Computed properties of Ni4AgCuAl2 (R-3m)

This crystal was built from Au4AgCuAl2 (R-3m) by replacing Au by Ni.

How was it computed?
Structure relaxed by PBEsol in the program VASP. Relaxed separately: the machine-learned potential PET-OMat-S.

Computing times, on virtual CPUs of a shared Intel Xeon server
Method | k-points | One run
PBEsol (VASP) | 11×11×11 | 2.5 min on 2 CPUs
r2SCAN (VASP) | 11×11×11 | 6.2 min on 6 CPUs
PET-OMat-S | n/a | under 1 s on 1 CPU
One run is the wall time to compute the 8-atom cell from scratch, at fixed geometry with those k-points, plus any analysis of its bands, orbitals and charges, which differs between methods.

A machine-learned potential finds that this structure, once disturbed, distorts and gains at least 18 meV per atom. The properties listed below are for a state with no moment on Ni. The density of states is a broadened average over interpolated bands, and can be 20% or more from the value at the Fermi level itself.

Where are the atoms?
data_Ni4AgCuAl2
_symmetry_space_group_name_H-M 'R-3m'
_symmetry_Int_Tables_number 166
_cell_length_a 4.057
_cell_length_b 4.057
_cell_length_c 20.097
_cell_angle_alpha 90
_cell_angle_beta 90
_cell_angle_gamma 120
loop_
_atom_site_label
_atom_site_fract_x
_atom_site_fract_y
_atom_site_fract_z
Al1 0 0 0.251
Cu1 0 0 0
Ag1 0 0 0.5
Ni1 0 0 0.1191
Ni2 0 0 0.3719

What does the calculation predict?
Property | PBEsol | PET-OMat-S
Formation energy (eV/atom) | −0.294 | −0.275
Volume per atom (Å³) | 11.94 | 12.34
Density of states at E_F (states/eV per atom) | 0.56 | n/a

It has no band gap in PBEsol, and the states at the Fermi level are mainly Ni d.

What is known of its stability?
At 0 K, PET-OMat-S finds almost no stiffness against one strain.